Relaxed structures: BaCdSbF

Films of BaCdSbF with (100) faces were cut to different thicknesses. Each has the bulk's composition, and bare surfaces. Indices refer to the conventional cell of the ordered crystal (P4/nmm). The in-plane lattice was held at the bulk's, and all atoms relaxed.

BaCdSbF (P4/nmm), relaxed in PBE (VASP):
{"group": "P4/nmm", "origin": 2, "cell": {"a": 4.637, "c": 9.903}, "sites": [["Ba", "2c", 0.25, 0.25, 0.6406], ["Cd", "2a", 0.25, 0.75, 0], ["F", "2b", 0.25, 0.75, 0.5], ["Sb", "2c", 0.25, 0.25, 0.1864]]}

The (100) surface of BaCdSbF (P4/nmm), 4.6 Å film, relaxed in PBE (VASP):
8
Lattice="4.6366 0 0 0 9.9031 0 0 0 15.3211" pbc="T T F"
Sb 0 1.393 5.979
Cd 2.318 9.795 6.63
F 2.318 5.526 6.808
Ba 0 6.617 7.316
Ba 2.318 3.286 8.006
F 0 4.377 8.513
Cd 0 0.108 8.691
Sb 2.318 8.51 9.342

The (100) surface of BaCdSbF (P4/nmm), 7.0 Å film, relaxed in PBE (VASP):
12
Lattice="4.6366 0 0 0 9.9031 0 0 0 17.6423" pbc="T T F"
Sb 0 1.673 6.209
Cd 2.318 0.186 6.649
F 2.318 5.147 6.72
Ba 0 6.217 6.727
Cd 0 0.234 8.821
Ba 2.318 3.361 8.821
F 0 4.773 8.821
Sb 2.318 8.04 8.821
F 2.318 5.147 10.922
Ba 0 6.217 10.915
Cd 2.318 0.186 10.993
Sb 0 1.673 11.434

The (100) surface of BaCdSbF (P4/nmm), 9.3 Å film, relaxed in PBE (VASP):
16
Lattice="4.6366 0 0 0 9.9031 0 0 0 19.9634" pbc="T T F"
Sb 0 1.84 6.348
Cd 2.318 0.297 6.598
F 2.318 5.149 6.727
Ba 0 6.18 6.76
Sb 2.318 8.111 8.701
Cd 0 0.133 8.781
Ba 2.318 3.443 8.83
F 0 4.891 8.912
F 2.318 5.012 11.051
Ba 0 6.46 11.133
Cd 2.318 9.771 11.183
Sb 0 1.792 11.262
Ba 2.318 3.723 13.203
F 0 4.754 13.237
Cd 0 9.606 13.366
Sb 2.318 8.063 13.616
